Relaxed structures: HfTaC2

The Ta and Hf atoms of HfTaC2 were arranged in different patterns on the sites that they share. All patterns used one cell of 12 atoms with 6 of these sites, and the atoms and the lattice relaxed.

HfTaC2 (C2/m), P4/mmm order, relaxed in r2SCAN (VASP):
{"group": "C2/m", "cell": {"a": 4.55, "b": 4.54, "c": 4.535, "beta": 90.02}, "sites": [["C", "2b", 0, 0.5, 0], ["C", "2c", 0, 0, 0.5], ["Hf", "2d", 0, 0.5, 0.5], ["Ta", "2a", 0, 0, 0]]}

HfTaC2 (C2/m), P4/mmm order, relaxed in PBE (GPAW):
{"group": "C2/m", "cell": {"a": 4.566, "b": 4.557, "c": 4.553, "beta": 90.02}, "sites": [["C", "2b", 0, 0.5, 0], ["C", "2c", 0, 0, 0.5], ["Hf", "2d", 0, 0.5, 0.5], ["Ta", "2a", 0, 0, 0]]}

HfTaC2 (C2/m), C2/m order, relaxed in r2SCAN (VASP):
{"group": "C2/m", "cell": {"a": 10.163, "b": 4.537, "c": 6.431, "beta": 108.51}, "sites": [["C", "2b", 0, 0.5, 0], ["C", "2d", 0, 0.5, 0.5], ["C", "4i", 0.1666, 0, 0.3261], ["C", "4i", 0.1668, 0, 0.8392], ["Hf", "2c", 0, 0, 0.5], ["Hf", "4i", 0.168, 0.5, 0.3325], ["Ta", "2a", 0, 0, 0], ["Ta", "4i", 0.1645, 0.5, 0.8332]]}

HfTaC2 (C2/m), C2/m order, relaxed in PBE (GPAW):
{"group": "C2/m", "cell": {"a": 10.197, "b": 4.555, "c": 6.456, "beta": 108.51}, "sites": [["C", "2b", 0, 0.5, 0], ["C", "2d", 0, 0.5, 0.5], ["C", "4i", 0.1667, 0, 0.84], ["C", "4i", 0.1667, 0, 0.3252], ["Hf", "2c", 0, 0, 0.5], ["Hf", "4i", 0.168, 0.5, 0.3323], ["Ta", "2a", 0, 0, 0], ["Ta", "4i", 0.1647, 0.5, 0.8333]]}
